Relaxed structures: MoCrC2

One point defect at a time was put into MoCrC2: C vacancy (site 1 of 2); Cr vacancy (site 2 of 2); C-on-Cr antisite (site 2 of 2). The perfect cell has 32 atoms. Its lattice was held, and the atoms relaxed.

A neutral C vacancy (site 1 of 2) in MoCrC2 (P-3m1), 32-atom cell, relaxed in r2SCAN:
31
Lattice="5.6624 0 0 -2.8312 4.9038 0 0 0 10.9024" pbc="T T T"
C 2.826 1.638 1.443
C -0.032 1.663 1.375
C -1.473 4.119 1.374
C 1.375 4.1 1.375
Cr -1.449 2.592 2.625
Cr -0.138 4.863 2.625
Mo 5.646 0.009 2.709
Cr 1.395 2.464 2.651
C -0.015 3.278 3.931
C 1.431 0.797 4.011
C 2.856 3.266 4.011
Mo 1.443 2.436 5.412
Mo -1.383 2.466 5.401
Mo 0.004 4.869 5.401
Cr -2.703 4.83 5.478
C 0.021 1.613 6.776
C -1.366 4.058 6.758
C 1.444 4.079 6.776
C 2.857 1.62 6.851
Cr 2.877 0.01 8.123
Cr 1.43 2.444 8.14
Cr 4.261 2.407 8.123
Mo -2.825 4.9 8.139
C 0.001 3.269 9.383
C 1.423 0.827 9.455
C 4.243 0.82 9.455
C 2.826 3.258 9.455
Mo 2.828 0.012 10.843
Mo 4.234 2.448 10.843
Mo 1.397 2.463 10.846
Cr 5.623 0.022 10.861

A neutral C vacancy (site 1 of 2) in MoCrC2 (P-3m1), 32-atom cell, relaxed in PBEsol:
31
Lattice="5.6088 0 0 -2.8044 4.8573 0 0 0 10.9" pbc="T T T"
C -0.032 1.646 1.371
C 2.8 1.622 1.435
C -1.462 4.083 1.374
C 1.363 4.062 1.371
Cr -1.437 2.557 2.625
Cr -0.129 4.823 2.625
Mo 5.577 0.018 2.713
Cr 1.387 2.438 2.655
C -0.015 3.247 3.931
C 1.417 0.787 4.013
C 2.832 3.237 4.013
Mo -1.369 2.432 5.397
Mo 1.428 2.414 5.41
Mo 0.014 4.827 5.397
Cr -2.685 4.789 5.477
C 0.021 1.598 6.777
C 2.831 1.604 6.846
C -1.35 4.018 6.756
C 1.431 4.04 6.777
Cr 2.842 0.004 8.121
Cr 1.418 2.42 8.136
Cr 4.222 2.394 8.121
Mo -2.792 4.85 8.135
C 0.001 3.238 9.385
C 1.41 0.82 9.453
C 4.203 0.812 9.454
C 2.799 3.226 9.453
Mo 2.797 0.011 10.841
Mo 1.385 2.439 10.846
Mo 4.193 2.43 10.841
Cr 5.574 0.02 10.858

A neutral C vacancy (site 1 of 2) in MoCrC2 (P-3m1), 32-atom cell, relaxed in r2SCAN+rVV10:
31
Lattice="5.651 0 0 -2.8255 4.8939 0 0 0 10.8956" pbc="T T T"
C 2.82 1.635 1.442
C -0.032 1.66 1.374
C -1.471 4.112 1.375
C 1.372 4.092 1.374
Cr -1.447 2.585 2.624
Cr -0.137 4.855 2.624
Mo 5.628 0.013 2.711
Cr 1.392 2.459 2.65
C -0.014 3.271 3.927
C 1.429 0.795 4.008
C 2.851 3.259 4.008
Mo 1.441 2.431 5.409
Mo -1.379 2.457 5.396
Mo 0.008 4.86 5.396
Cr -2.699 4.821 5.474
C 0.021 1.61 6.772
C 2.851 1.616 6.848
C -1.362 4.049 6.753
C 1.442 4.07 6.772
Cr 2.87 0.008 8.117
Cr 1.427 2.438 8.134
Cr 4.253 2.405 8.117
Mo -2.817 4.889 8.134
C 1.42 0.825 9.449
C 4.234 0.818 9.449
C 0.001 3.262 9.377
C 2.821 3.251 9.449
Mo 2.821 0.012 10.836
Mo 4.225 2.445 10.836
Mo 1.394 2.458 10.84
Cr 5.613 0.022 10.855

A neutral Cr vacancy (site 2 of 2) in MoCrC2 (P-3m1), 32-atom cell, relaxed in r2SCAN:
{"group": "P-3m1", "cell": {"a": 5.662, "c": 10.902}, "sites": [["C", "2d", "1/3", "2/3", 0.3679], ["C", "2d", "1/3", "2/3", 0.8658], ["C", "6i", 0.1649, 0.3298, 0.6288], ["C", "6i", 0.1791, 0.3583, 0.1342], ["Cr", "1b", 0, 0, 0.5], ["Cr", "6i", 0.0014, 0.5007, 0.7495], ["Mo", "2c", 0, 0, 0.2424], ["Mo", "3e", 0, 0.5, 0], ["Mo", "3f", 0, 0.5, 0.5]]}

A neutral Cr vacancy (site 2 of 2) in MoCrC2 (P-3m1), 32-atom cell, relaxed in PBEsol:
{"group": "P-3m1", "cell": {"a": 5.609, "c": 10.9}, "sites": [["C", "2d", "1/3", "2/3", 0.3678], ["C", "2d", "1/3", "2/3", 0.8661], ["C", "6i", 0.1648, 0.3295, 0.6286], ["C", "6i", 0.1795, 0.359, 0.134], ["Cr", "1b", 0, 0, 0.5], ["Cr", "6i", 0.002, 0.501, 0.7493], ["Mo", "2c", 0, 0, 0.2429], ["Mo", "3e", 0, 0.5, 0], ["Mo", "3f", 0, 0.5, 0.5]]}

A neutral Cr vacancy (site 2 of 2) in MoCrC2 (P-3m1), 32-atom cell, relaxed in r2SCAN+rVV10:
{"group": "P-3m1", "cell": {"a": 5.651, "c": 10.896}, "sites": [["C", "2d", "1/3", "2/3", 0.3677], ["C", "2d", "1/3", "2/3", 0.8657], ["C", "6i", 0.1649, 0.3298, 0.6289], ["C", "6i", 0.179, 0.358, 0.1341], ["Cr", "1b", 0, 0, 0.5], ["Cr", "6i", 0.0016, 0.5008, 0.7495], ["Mo", "2c", 0, 0, 0.2423], ["Mo", "3e", 0, 0.5, 0], ["Mo", "3f", 0, 0.5, 0.5]]}

A neutral C-on-Cr antisite (site 2 of 2) in MoCrC2 (P-3m1), 32-atom cell, relaxed in r2SCAN:
32
Lattice="5.6624 0 0 -2.8312 4.9038 0 0 0 10.9024" pbc="T T T"
C 1.427 4.161 1.344
C 0.002 1.649 1.352
C 2.823 1.659 1.39
C -1.443 4.104 1.358
Cr -1.332 2.464 2.641
Cr 2.844 0.039 2.678
Mo -0.017 0.075 2.746
Cr 1.346 2.456 2.681
C 2.866 3.153 3.838
C 1.543 1.022 3.877
C 4.059 0.867 3.958
C -0.013 3.305 3.966
C 3.17 4.002 4.888
Mo 4.313 2.26 5.427
Mo -0.429 4.855 5.434
Mo 1.503 2.696 5.451
C 2.793 1.647 6.854
C 0.043 1.774 6.872
C 1.199 4.103 6.917
C -1.288 3.955 7.039
Mo -0.003 0.077 8.082
Cr 2.88 0.039 8.157
Cr 1.412 2.453 8.154
Cr 4.155 2.478 8.163
C -0.006 3.302 9.443
C 4.253 0.808 9.473
C 1.363 0.863 9.469
C 2.834 3.304 9.466
Cr 0 0.018 10.868
Mo 2.822 0.024 10.868
Mo -1.431 2.488 10.855
Mo 1.417 2.489 10.865

A neutral C-on-Cr antisite (site 2 of 2) in MoCrC2 (P-3m1), 32-atom cell, relaxed in PBEsol:
32
Lattice="5.6088 0 0 -2.8044 4.8573 0 0 0 10.9" pbc="T T T"
C 1.412 4.114 1.347
C 0.003 1.628 1.35
C 2.796 1.643 1.394
C -1.431 4.063 1.357
Cr -1.335 2.433 2.641
Cr 2.81 0.026 2.678
Mo -0.015 0.06 2.747
Cr 1.341 2.446 2.673
C 1.522 1.012 3.886
C 2.846 3.112 3.853
C 4.017 0.844 3.967
C -0.014 3.268 3.963
C 3.146 4.006 4.889
Mo 4.264 2.259 5.423
Mo 1.481 2.662 5.444
Mo -0.396 4.826 5.428
C 2.766 1.633 6.852
C 0.048 1.764 6.866
C 1.197 4.073 6.903
C -1.269 3.914 7.018
Mo -0.012 0.061 8.084
Cr 2.831 0.051 8.161
Cr 1.395 2.437 8.152
Cr 4.137 2.445 8.16
C -0.01 3.266 9.435
C 4.213 0.8 9.475
C 1.357 0.85 9.468
C 2.806 3.275 9.464
Cr -0.003 0.02 10.866
Mo 2.79 0.024 10.867
Mo -1.416 2.458 10.854
Mo 1.4 2.464 10.861

A neutral C-on-Cr antisite (site 2 of 2) in MoCrC2 (P-3m1), 32-atom cell, relaxed in r2SCAN+rVV10:
32
Lattice="5.651 0 0 -2.8255 4.8939 0 0 0 10.8956" pbc="T T T"
C 1.424 4.15 1.345
C 0.002 1.645 1.35
C 2.817 1.656 1.392
C -1.44 4.095 1.358
Cr -1.332 2.458 2.64
Cr 2.837 0.037 2.677
Mo -0.018 0.073 2.745
Cr 1.345 2.454 2.677
C 2.862 3.146 3.839
C 1.538 1.02 3.876
C 4.051 0.861 3.959
C -0.014 3.298 3.962
C 3.161 4.003 4.887
Mo 4.304 2.258 5.423
Mo 1.498 2.689 5.446
Mo -0.424 4.849 5.431
C 2.788 1.644 6.852
C 0.045 1.769 6.864
C 1.2 4.097 6.91
C -1.284 3.946 7.033
Mo -0.004 0.074 8.075
Cr 1.41 2.449 8.149
Cr 2.872 0.04 8.154
Cr 4.149 2.471 8.158
C -0.006 3.295 9.435
C 4.245 0.806 9.467
C 1.362 0.861 9.462
C 2.828 3.297 9.459
Mo -1.428 2.482 10.849
Cr 0 0.019 10.861
Mo 2.815 0.024 10.861
Mo 1.414 2.484 10.858
